Computed properties of CdHgSSe (P2221)

This crystal was modelled from Cd2SSe (P-4m2; itself made from CdSe by substitution) by making a 1 + 1 superlattice of Cd and Hg (110) planes ({100} on the underlying cubic axes).

Method
We optimised the atoms and lattice with plane-wave PBE in VASP, keeping the symmetry. We then ran r2SCAN (VASP) on the result. For comparison we relaxed it with the machine-learned potential PET-MAD-S 1.6.

Computing times, on virtual CPUs of a shared server
Method | k-points | One run
PBE (VASP) | 4×4×4 | 2.1 min on 1 CPU
r2SCAN (VASP) | 4×4×4 | 3.9 min on 2 CPUs
PET-MAD-S 1.6 | n/a | under 1 s on 1 CPU
One run is the wall time to compute the 8-atom cell from scratch, at fixed geometry with those k-points, plus any analysis of its bands, orbitals and charges, which differs between methods.

Spin-orbit coupling is left out of the properties listed below, though the crystal holds Hg. The formation energy's elemental references include the S8 molecule.

Properties
Property | Method and value
Band gap (eV) | PBE gives 0.00, r2SCAN gives 0.26
Formation energy (eV/atom) | PBE gives −0.386, PET-MAD-S 1.6 gives −0.512
Volume per atom (Å³) | PBE gives 28.40, PET-MAD-S 1.6 gives 27.51
Bulk modulus (GPa) | PET-MAD-S 1.6 gives 51

It has no band gap in PBE.

Stability
At 0 K, PET-MAD-S 1.6 finds no imaginary vibration in a supercell of 64 atoms.

Structure
The crystal is orthorhombic (P2221). Its primitive cell in POSCAR format:
CdHgSSe
1.0
0 6.0968 0
0 0 6.0891
6.1204 0 0
S Se Hg Cd
2 2 2 2
Direct
0 0.998 0.5
0.5 0.502 0.5
0.5 0.9945 0
0 0.5055 0
0.75 0.25 0.2585
0.25 0.25 0.7415
0.25 0.75 0.2653
0.75 0.75 0.7347

Cd has 2 S at 2.58 and 2 Se at 2.68 Å; Hg has 2 S at 2.62 and 2 Se at 2.69 Å.